Relaxed structures: Mg2ZnCd2O5

In Mg2ZnCd2O5, every Cd atom was replaced by Co or Cu. Each began in the structure of Mg2ZnCd2O5, and the atoms and the lattice relaxed within its symmetry.

Mg2ZnCd2O5 (Imm2), relaxed in PBEsol+U (our DFT code):
{"group": "Imm2", "cell": {"a": 3.328, "b": 16.766, "c": 4.804}, "sites": [["Cd", "4d", 0, 0.396, 0.9952], ["Mg", "4d", 0, 0.2015, 0.0021], ["O", "2b", 0, 0.5, 0.7255], ["O", "4d", 0, 0.1009, 0.789], ["O", "4d", 0, 0.2898, 0.7272], ["Zn", "2a", 0, 0, 0.9975]]}

Mg2ZnCd2O5 (Imm2), relaxed in TM (VASP):
{"group": "Imm2", "cell": {"a": 3.323, "b": 16.892, "c": 4.821}, "sites": [["Cd", "4d", 0, 0.3953, 0.9932], ["Mg", "4d", 0, 0.2022, 0.0025], ["O", "2b", 0, 0.5, 0.7253], ["O", "4d", 0, 0.1019, 0.7955], ["O", "4d", 0, 0.2882, 0.7246], ["Zn", "2a", 0, 0, 0.9931]]}

Mg2ZnCd2O5 (Imm2), relaxed in r2SCAN+rVV10 (our DFT code):
{"group": "Imm2", "cell": {"a": 3.312, "b": 16.741, "c": 4.796}, "sites": [["Cd", "4d", 0, 0.3959, 0.0051], ["Mg", "4d", 0, 0.2018, 0.9988], ["O", "2b", 0, 0.5, 0.2752], ["O", "4d", 0, 0.101, 0.2078], ["O", "4d", 0, 0.2893, 0.2743], ["Zn", "2a", 0, 0, 0.0029]]}

Mg2ZnCd2O5 (Imm2), relaxed in HISS (our DFT code):
{"group": "Imm2", "cell": {"a": 3.322, "b": 16.717, "c": 4.775}, "sites": [["Cd", "4d", 0, 0.396, 0.9963], ["Mg", "4d", 0, 0.2016, 0.0003], ["O", "2b", 0, 0.5, 0.7268], ["O", "4d", 0, 0.1008, 0.7885], ["O", "4d", 0, 0.2903, 0.727], ["Zn", "2a", 0, 0, 0.999]]}

Mg2ZnCo2O5 (Imm2), spin-polarized, relaxed in PBEsol (Quantum ESPRESSO):
{"group": "Imm2", "cell": {"a": 3.229, "b": 16.085, "c": 4.47}, "sites": [["Co", "4d", 0, 0.4014, 0.9984], ["Mg", "4d", 0, 0.1988, 0.0086], ["O", "2b", 0, 0.5, 0.7472], ["O", "4d", 0, 0.1008, 0.742], ["O", "4d", 0, 0.2996, 0.7568], ["Zn", "2a", 0, 0, 0.9913]]}

Mg2ZnCo2O5 (Imm2), spin-polarized, relaxed in PBEsol+U (our DFT code):
{"group": "Imm2", "cell": {"a": 3.233, "b": 16.109, "c": 4.564}, "sites": [["Co", "4d", 0, 0.4003, 0.0023], ["Mg", "4d", 0, 0.1995, 0.9941], ["O", "2b", 0, 0.5, 0.2539], ["O", "4d", 0, 0.1008, 0.2502], ["O", "4d", 0, 0.2989, 0.2484], ["Zn", "2a", 0, 0, 0.006]]}

Mg2ZnCo2O5 (Imm2), spin-polarized, relaxed in r2SCAN+rVV10 (our DFT code):
{"group": "Imm2", "cell": {"a": 3.214, "b": 16.036, "c": 4.547}, "sites": [["Co", "4d", 0, 0.4005, 0.9977], ["Mg", "4d", 0, 0.1997, 0.0057], ["O", "2b", 0, 0.5, 0.7457], ["O", "4d", 0, 0.1009, 0.7508], ["O", "4d", 0, 0.2989, 0.7512], ["Zn", "2a", 0, 0, 0.9935]]}

Mg2ZnCo2O5 (Imm2), spin-polarized, relaxed in HSE06 (our DFT code):
{"group": "Imm2", "cell": {"a": 3.235, "b": 16.139, "c": 4.573}, "sites": [["Co", "4d", 0, 0.3999, 0.9981], ["Mg", "4d", 0, 0.1999, 0.0046], ["O", "2b", 0, 0.5, 0.7473], ["O", "4d", 0, 0.101, 0.7518], ["O", "4d", 0, 0.2986, 0.7494], ["Zn", "2a", 0, 0, 0.995]]}

Mg2ZnCo2O5 (Imm2), spin-polarized, relaxed in HISS (our DFT code):
{"group": "Imm2", "cell": {"a": 3.224, "b": 16.083, "c": 4.559}, "sites": [["Co", "4d", 0, 0.4, 0.0016], ["Mg", "4d", 0, 0.1999, 0.9961], ["O", "2b", 0, 0.5, 0.254], ["O", "4d", 0, 0.1006, 0.2475], ["O", "4d", 0, 0.2987, 0.2507], ["Zn", "2a", 0, 0, 0.0041]]}

Mg2ZnCu2O5 (Imm2), spin-polarized, relaxed in PBEsol (Quantum ESPRESSO):
{"group": "Imm2", "cell": {"a": 3.176, "b": 15.635, "c": 4.674}, "sites": [["Cu", "4d", 0, 0.402, 0.9993], ["Mg", "4d", 0, 0.1999, 0.9913], ["O", "2b", 0, 0.5, 0.26], ["O", "4d", 0, 0.1005, 0.2531], ["O", "4d", 0, 0.3, 0.2477], ["Zn", "2a", 0, 0, 0.007]]}

Mg2ZnCu2O5 (Imm2), spin-polarized, relaxed in PBEsol+U (our DFT code):
{"group": "Imm2", "cell": {"a": 3.176, "b": 15.553, "c": 4.733}, "sites": [["Cu", "4d", 0, 0.4034, 0.0024], ["Mg", "4d", 0, 0.2004, 0.986], ["O", "2b", 0, 0.5, 0.2692], ["O", "4d", 0, 0.1024, 0.2506], ["O", "4d", 0, 0.3001, 0.2446], ["Zn", "2a", 0, 0, 0.0135]]}

Mg2ZnCu2O5 (Imm2), spin-polarized, relaxed in r2SCAN+rVV10 (our DFT code):
{"group": "Imm2", "cell": {"a": 3.153, "b": 15.528, "c": 4.703}, "sites": [["Cu", "4d", 0, 0.4043, 0.999], ["Mg", "4d", 0, 0.2006, 0.0125], ["O", "2b", 0, 0.5, 0.7319], ["O", "4d", 0, 0.1024, 0.7482], ["O", "4d", 0, 0.3007, 0.7566], ["Zn", "2a", 0, 0, 0.9856]]}

Mg2ZnCu2O5 (Imm2), spin-polarized, relaxed in HSE06 (our DFT code):
{"group": "Imm2", "cell": {"a": 3.205, "b": 15.615, "c": 4.729}, "sites": [["Cu", "4d", 0, 0.4019, 0.9913], ["Mg", "4d", 0, 0.1997, 0.0074], ["O", "2b", 0, 0.5, 0.7489], ["O", "4d", 0, 0.101, 0.7559], ["O", "4d", 0, 0.3005, 0.749], ["Zn", "2a", 0, 0, 0.9938]]}

Mg2ZnCu2O5 (Imm2), spin-polarized, relaxed in LDA (CP2K):
{"group": "Imm2", "cell": {"a": 3.166, "b": 15.484, "c": 4.652}, "sites": [["Cu", "4d", 0, 0.4042, 0.9994], ["Mg", "4d", 0, 0.1994, 0.0146], ["O", "2b", 0, 0.5, 0.7306], ["O", "4d", 0, 0.1011, 0.7437], ["O", "4d", 0, 0.3006, 0.7587], ["Zn", "2a", 0, 0, 0.9868]]}

Mg2ZnCu2O5 (Imm2), held on the lattice of Mg2ZnCd2O5, spin-polarized, relaxed in r2SCAN (our DFT code):
{"group": "Imm2", "cell": {"a": 3.325, "b": 16.789, "c": 4.808}, "sites": [["Cu", "4d", 0, 0.4023, 0.9966], ["Mg", "4d", 0, 0.1991, 0.0094], ["O", "2b", 0, 0.5, 0.7363], ["O", "4d", 0, 0.1003, 0.7501], ["O", "4d", 0, 0.3002, 0.7565], ["Zn", "2a", 0, 0, 0.9885]]}

Mg2ZnCu2O5 (Imm2), held on the lattice of Mg2ZnCd2O5, spin-polarized, relaxed in PBEsol (Quantum ESPRESSO):
{"group": "Imm2", "cell": {"a": 3.329, "b": 16.781, "c": 4.806}, "sites": [["Cu", "4d", 0, 0.4012, 0.9995], ["Mg", "4d", 0, 0.1991, 0.0071], ["O", "2b", 0, 0.5, 0.7436], ["O", "4d", 0, 0.0988, 0.7469], ["O", "4d", 0, 0.2997, 0.7532], ["Zn", "2a", 0, 0, 0.9931]]}

Mg2ZnCu2O5 (Imm2), held on the lattice of Mg2ZnCd2O5, spin-polarized, relaxed in r2SCAN+rVV10 (our DFT code):
{"group": "Imm2", "cell": {"a": 3.312, "b": 16.742, "c": 4.795}, "sites": [["Cu", "4d", 0, 0.4025, 0.9966], ["Mg", "4d", 0, 0.1992, 0.0093], ["O", "2b", 0, 0.5, 0.7362], ["O", "4d", 0, 0.1003, 0.75], ["O", "4d", 0, 0.3003, 0.7569], ["Zn", "2a", 0, 0, 0.9883]]}

Mg2ZnCu2O5 (Imm2), held on the lattice of Mg2ZnCd2O5, spin-polarized, relaxed in HSE06 (our DFT code):
{"group": "Imm2", "cell": {"a": 3.337, "b": 16.811, "c": 4.799}, "sites": [["Cu", "4d", 0, 0.397, 0.9902], ["Mg", "4d", 0, 0.1977, 0.0095], ["O", "2b", 0, 0.5, 0.7345], ["O", "4d", 0, 0.1032, 0.7487], ["O", "4d", 0, 0.3003, 0.7643], ["Zn", "2a", 0, 0, 0.9902]]}

Mg2ZnCu2O5 (Imm2), held on the lattice of Mg2ZnCd2O5, spin-polarized, relaxed in HISS (our DFT code):
{"group": "Imm2", "cell": {"a": 3.322, "b": 16.717, "c": 4.774}, "sites": [["Cu", "4d", 0, 0.3975, 0.9899], ["Mg", "4d", 0, 0.1976, 0.0086], ["O", "2b", 0, 0.5, 0.7352], ["O", "4d", 0, 0.1024, 0.7492], ["O", "4d", 0, 0.3009, 0.7644], ["Zn", "2a", 0, 0, 0.9907]]}
